Tetragonal Sc2Ti2BiSb from first principles

This crystal was modelled from Zr2Ti2BiSb (I4mm) by replacing Zr by Sc.

How was it computed?
Our DFT code relaxed the cell in PBEsol, with our DFT code's soft PAW datasets, plane waves to 420 eV, Gaussian smearing of 0.1 eV. A copy was also relaxed with the hybrid HSE06 (our DFT code) and the machine-learned potential SevenNet-0.

Computing times, on virtual CPUs of a shared AMD EPYC server
Method | k-points | One run
PBEsol (our DFT code) | 9×9×9 | 44 s on 1 CPU
r2SCAN (our DFT code) | 9×9×9 | 44 s on 1 CPU
r2SCAN-L (VASP) | 9×9×9 | not given
HSE06 (our DFT code) | 7×7×7 | 53 s on 6 CPUs
SevenNet-0 | n/a | under 1 s on 1 CPU
One run is the wall time to compute the 6-atom cell from scratch, at fixed geometry with those k-points, plus any analysis of its bands, orbitals and charges, which differs between methods.

HSE06 tends to make a metal's bands too wide and its moments too large, so a GGA is often nearer to measurement. The density of states is a broadened average over interpolated bands, and can be 20% or more from the value at the Fermi level itself.

Where are the atoms?
The crystal is tetragonal (I4mm). Its primitive cell in extended XYZ format, in Å:
6
Lattice="0 -4.0246 0 -4.0246 0 0 2.0123 -2.0123 -7.7232" pbc="T T T"
Ti -2.012 -4.025 -5.048
Ti 0 -2.012 -5.048
Sc -2.012 -2.012 -7.644
Sc -2.012 -2.012 -2.272
Sb 0 -4.025 -7.064
Bi 0 -4.025 -2.924

What does the calculation predict?
Property | Method and value
Formation energy (eV/atom) | PBEsol gives −0.614, HSE06 gives −0.645, SevenNet-0 gives −0.618
Volume per atom (Å³) | PBEsol gives 20.85, HSE06 gives 21.33, SevenNet-0 gives 21.90
Bulk modulus (GPa) | PBEsol gives 93, HSE06 gives 93, SevenNet-0 gives 82
Density of states at E_F (states/eV per atom) | PBEsol gives 1.11, HSE06 gives 0.85
Shear modulus (GPa) | PBEsol gives 47, HSE06 gives 48, SevenNet-0 gives 18
Debye temperature from elasticity (K) | PBEsol gives 316, HSE06 gives 321, SevenNet-0 gives 201

It has no band gap in PBEsol, and the states at the Fermi level are mainly Ti d and Sc d. It has none in HSE06 either.

What is known of its stability?
At 0 K, PBEsol finds no imaginary vibration at the zone centre.